Relaxed structures: Co2GeSi

In Co2GeSi, every Co atom was replaced by Ni or Ru. Each began in the structure of Co2GeSi, and the atoms and the lattice relaxed within its symmetry.

Ru2GeSi (P21), held on the lattice of Co2GeSi, relaxed in PBE (VASP):
{"group": "P2_1", "cell": {"a": 4.528, "b": 4.531, "c": 4.544, "beta": 90.63}, "sites": [["Ge", "2a", 0.3416, 0.1565, 0.9062], ["Ru", "2a", 0.1379, 0.6411, 0.8869], ["Ru", "2a", 0.3559, 0.3608, 0.3943], ["Si", "2a", 0.1568, 0.8416, 0.4114]]}
